Relaxed structures: AuSn8Sb

Biaxial strain was applied to AuSn8Sb in the (001) plane. Positive strain is tensile. Indices refer to the conventional cell of the ordered crystal (C222). The atoms and the rest of the lattice relaxed, so that the only stress is the imposed one.

AuSn8Sb (C222), -1.5% biaxial strain in the (001) plane, relaxed in PBE (VASP):
{"group": "C222", "cell": {"a": 6.568, "b": 12.321, "c": 6.91}, "sites": [["Au", "2c", 0, 0.5, 0.5], ["Sb", "2a", 0, 0, 0], ["Sn", "8l", 0.137, 0.3596, 0.1827], ["Sn", "8l", 0.1711, 0.1341, 0.6479]]}

AuSn8Sb (C222), -0.75% biaxial strain in the (001) plane, relaxed in PBE (VASP):
{"group": "C222", "cell": {"a": 6.618, "b": 12.415, "c": 6.849}, "sites": [["Au", "2c", 0, 0.5, 0.5], ["Sb", "2a", 0, 0, 0], ["Sn", "8l", 0.1388, 0.3596, 0.1824], ["Sn", "8l", 0.1731, 0.1344, 0.6473]]}

AuSn8Sb (C222), +0.75% biaxial strain in the (001) plane, relaxed in PBE (VASP):
{"group": "C222", "cell": {"a": 6.718, "b": 12.602, "c": 6.738}, "sites": [["Au", "2c", 0, 0.5, 0.5], ["Sb", "2a", 0, 0, 0], ["Sn", "8l", 0.1422, 0.3595, 0.1818], ["Sn", "8l", 0.1767, 0.1348, 0.6464]]}

AuSn8Sb (C222), +1.5% biaxial strain in the (001) plane, relaxed in PBE (VASP):
{"group": "C222", "cell": {"a": 6.768, "b": 12.696, "c": 6.684}, "sites": [["Au", "2c", 0, 0.5, 0.5], ["Sb", "2a", 0, 0, 0], ["Sn", "8l", 0.1436, 0.3594, 0.1816], ["Sn", "8l", 0.1782, 0.135, 0.6462]]}

AuSn8Sb (C222), +1.5% biaxial strain in the (001) plane, other dimensions held, relaxed in PBE (VASP):
{"group": "C222", "cell": {"a": 6.768, "b": 12.696, "c": 6.793}, "sites": [["Au", "2c", 0, 0.5, 0.5], ["Sb", "2a", 0, 0, 0], ["Sn", "8l", 0.1424, 0.36, 0.1827], ["Sn", "8l", 0.1779, 0.1343, 0.6457]]}
